Relaxed structures: Ca2PdCuP2

In Ca2PdCuP2, one Ca atom in 18 was replaced by Mg or Zr. All runs used one cell of 54 atoms, in which the atoms and the lattice relaxed.

Ca2PdCuP2 (P-6m2), relaxed in r2SCAN:
{"group": "P-6m2", "cell": {"a": 4.035, "c": 8.173}, "sites": [["Ca", "2g", 0, 0, 0.2512], ["Cu", "1c", "1/3", "2/3", 0], ["P", "1d", "1/3", "2/3", 0.5], ["P", "1e", "2/3", "1/3", 0], ["Pd", "1f", "2/3", "1/3", 0.5]]}

Ca2PdCuP2 (P-6m2), relaxed in PBEsol:
{"group": "P-6m2", "cell": {"a": 4.004, "c": 8.097}, "sites": [["Ca", "2g", 0, 0, 0.2509], ["Cu", "1c", "1/3", "2/3", 0], ["P", "1d", "1/3", "2/3", 0.5], ["P", "1e", "2/3", "1/3", 0], ["Pd", "1f", "2/3", "1/3", 0.5]]}

Ca2PdCuP2 (P-6m2), relaxed in HSE06:
{"group": "P-6m2", "cell": {"a": 4.052, "c": 8.158}, "sites": [["Ca", "2g", 0, 0, 0.2506], ["Cu", "1c", "1/3", "2/3", 0], ["P", "1d", "1/3", "2/3", 0.5], ["P", "1e", "2/3", "1/3", 0], ["Pd", "1f", "2/3", "1/3", 0.5]]}

Mg substituting for Ca in Ca2PdCuP2 (P-6m2), 1 in 18, relaxed in r2SCAN:
{"group": "R3m", "cell": {"a": 12.05, "c": 24.486}, "sites": [["Ca", "3a", 0, 0, 0.2466], ["Ca", "3a", 0, 0, 0.4201], ["Ca", "3a", 0, 0, 0.5801], ["Ca", "3a", 0, 0, 0.7528], ["Ca", "3a", 0, 0, 0.9115], ["Ca", "18c", 0.0007, 0.3348, 0.2491], ["Ca", "18c", 0.0009, 0.3341, 0.0837], ["Cu", "9b", 0.11, 0.555, 0.4996], ["Cu", "9b", 0.1106, 0.2211, 0.1651], ["Cu", "9b", 0.1109, 0.5554, 0.1665], ["Mg", "3a", 0, 0, 0.0972], ["P", "9b", 0.0886, 0.5443, 0.3337], ["P", "9b", 0.092, 0.546, 0.6618], ["P", "9b", 0.0974, 0.5487, 0.0001], ["P", "9b", 0.2207, 0.1104, 0.1651], ["P", "9b", 0.2217, 0.4435, 0.1664], ["P", "9b", 0.222, 0.4439, 0.4997], ["Pd", "9b", 0.1881, 0.0941, 0.0074], ["Pd", "9b", 0.2048, 0.1024, 0.6666], ["Pd", "9b", 0.2063, 0.1032, 0.3329]]}

Mg substituting for Ca in Ca2PdCuP2 (P-6m2), 1 in 18, relaxed in PBEsol:
{"group": "R3m", "cell": {"a": 11.952, "c": 24.291}, "sites": [["Ca", "3a", 0, 0, 0.2459], ["Ca", "3a", 0, 0, 0.4204], ["Ca", "3a", 0, 0, 0.5794], ["Ca", "3a", 0, 0, 0.7536], ["Ca", "3a", 0, 0, 0.9118], ["Ca", "18c", 0.0008, 0.3325, 0.5823], ["Ca", "18c", 0.0008, 0.3341, 0.0839], ["Cu", "9b", 0.1102, 0.5551, 0.5], ["Cu", "9b", 0.1105, 0.221, 0.1652], ["Cu", "9b", 0.1109, 0.5554, 0.1665], ["Mg", "3a", 0, 0, 0.0958], ["P", "9b", 0.0883, 0.5441, 0.3337], ["P", "9b", 0.0918, 0.5459, 0.6612], ["P", "9b", 0.0956, 0.5478, 0.0003], ["P", "9b", 0.2212, 0.1106, 0.1653], ["P", "9b", 0.2216, 0.4433, 0.1663], ["P", "9b", 0.2219, 0.4439, 0.4998], ["Pd", "9b", 0.1894, 0.0947, 0.0074], ["Pd", "9b", 0.2033, 0.1017, 0.6667], ["Pd", "9b", 0.2051, 0.1025, 0.3328]]}

Mg substituting for Ca in Ca2PdCuP2 (P-6m2), 1 in 18, relaxed in HSE06:
{"group": "R3m", "cell": {"a": 12.075, "c": 24.542}, "sites": [["Ca", "3a", 0, 0, 0.2434], ["Ca", "3a", 0, 0, 0.4226], ["Ca", "3a", 0, 0, 0.5767], ["Ca", "3a", 0, 0, 0.7561], ["Ca", "3a", 0, 0, 0.9102], ["Ca", "18c", 0.0003, 0.3328, 0.5822], ["Ca", "18c", 0.0007, 0.334, 0.0839], ["Cu", "9b", 0.1091, 0.5546, 0.4997], ["Cu", "9b", 0.1098, 0.5549, 0.1665], ["Cu", "9b", 0.111, 0.2219, 0.1646], ["Mg", "3a", 0, 0, 0.0979], ["P", "9b", 0.083, 0.5415, 0.3333], ["P", "9b", 0.0866, 0.5433, 0.664], ["P", "9b", 0.0896, 0.5448, 0.9997], ["P", "9b", 0.2205, 0.1103, 0.1647], ["P", "9b", 0.2218, 0.4435, 0.1663], ["P", "9b", 0.2221, 0.4442, 0.5001], ["Pd", "9b", 0.1831, 0.0915, 0.007], ["Pd", "9b", 0.1955, 0.0977, 0.6667], ["Pd", "9b", 0.1976, 0.0988, 0.3329]]}

Zr substituting for Ca in Ca2PdCuP2 (P-6m2), 1 in 18, relaxed in r2SCAN:
{"group": "R3m", "cell": {"a": 12.121, "c": 24.083}, "sites": [["Ca", "3a", 0, 0, 0.2485], ["Ca", "3a", 0, 0, 0.4163], ["Ca", "3a", 0, 0, 0.5827], ["Ca", "3a", 0, 0, 0.7489], ["Ca", "3a", 0, 0, 0.918], ["Ca", "18c", 0.001, 0.3361, 0.9168], ["Ca", "18c", 0.004, 0.3345, 0.417], ["Cu", "9b", 0.1101, 0.2203, 0.1613], ["Cu", "9b", 0.1107, 0.5553, 0.4994], ["Cu", "9b", 0.111, 0.222, 0.5005], ["P", "9b", 0.1093, 0.5547, 0.333], ["P", "9b", 0.1098, 0.2196, 0.01], ["P", "9b", 0.111, 0.222, 0.3328], ["P", "9b", 0.2186, 0.1093, 0.1621], ["P", "9b", 0.2217, 0.1108, 0.8351], ["P", "9b", 0.2219, 0.4438, 0.1669], ["Pd", "9b", 0.2197, 0.1099, 0.0011], ["Pd", "9b", 0.2211, 0.4422, 0.0005], ["Pd", "9b", 0.2215, 0.1108, 0.6656], ["Zr", "3a", 0, 0, 0.0783]]}

Zr substituting for Ca in Ca2PdCuP2 (P-6m2), 1 in 18, relaxed in PBEsol:
{"group": "R3m", "cell": {"a": 12.028, "c": 23.835}, "sites": [["Ca", "3a", 0, 0, 0.248], ["Ca", "3a", 0, 0, 0.4164], ["Ca", "3a", 0, 0, 0.5826], ["Ca", "3a", 0, 0, 0.7486], ["Ca", "3a", 0, 0, 0.9183], ["Ca", "18c", 0.0014, 0.3362, 0.9166], ["Ca", "18c", 0.0047, 0.3349, 0.417], ["Cu", "9b", 0.1104, 0.2208, 0.1606], ["Cu", "9b", 0.1107, 0.5554, 0.4992], ["Cu", "9b", 0.111, 0.2221, 0.5005], ["P", "9b", 0.109, 0.5545, 0.333], ["P", "9b", 0.1098, 0.2197, 0.0116], ["P", "9b", 0.1108, 0.2216, 0.3329], ["P", "9b", 0.2188, 0.1094, 0.1618], ["P", "9b", 0.2215, 0.1108, 0.8353], ["P", "9b", 0.222, 0.4439, 0.1669], ["Pd", "9b", 0.2194, 0.1097, 0.0008], ["Pd", "9b", 0.221, 0.4419, 0.0004], ["Pd", "9b", 0.2217, 0.1109, 0.6652], ["Zr", "3a", 0, 0, 0.0799]]}

Zr substituting for Ca in Ca2PdCuP2 (P-6m2), 1 in 18, relaxed in HSE06:
{"group": "R3m", "cell": {"a": 12.179, "c": 23.995}, "sites": [["Ca", "3a", 0, 0, 0.248], ["Ca", "3a", 0, 0, 0.4164], ["Ca", "3a", 0, 0, 0.5822], ["Ca", "3a", 0, 0, 0.7498], ["Ca", "3a", 0, 0, 0.9178], ["Ca", "18c", 0.0003, 0.3362, 0.9165], ["Ca", "18c", 0.0044, 0.3343, 0.4173], ["Cu", "9b", 0.1102, 0.5551, 0.4993], ["Cu", "9b", 0.1106, 0.2211, 0.161], ["Cu", "9b", 0.1109, 0.2219, 0.5006], ["P", "9b", 0.1091, 0.5546, 0.3332], ["P", "9b", 0.1094, 0.2187, 0.0103], ["P", "9b", 0.1105, 0.5552, 0.999], ["P", "9b", 0.2175, 0.1087, 0.1608], ["P", "9b", 0.2218, 0.1109, 0.8355], ["P", "9b", 0.222, 0.444, 0.1669], ["Pd", "9b", 0.2194, 0.1097, 0.0017], ["Pd", "9b", 0.2208, 0.1104, 0.6658], ["Pd", "9b", 0.2211, 0.4422, 0.0005], ["Zr", "3a", 0, 0, 0.0792]]}
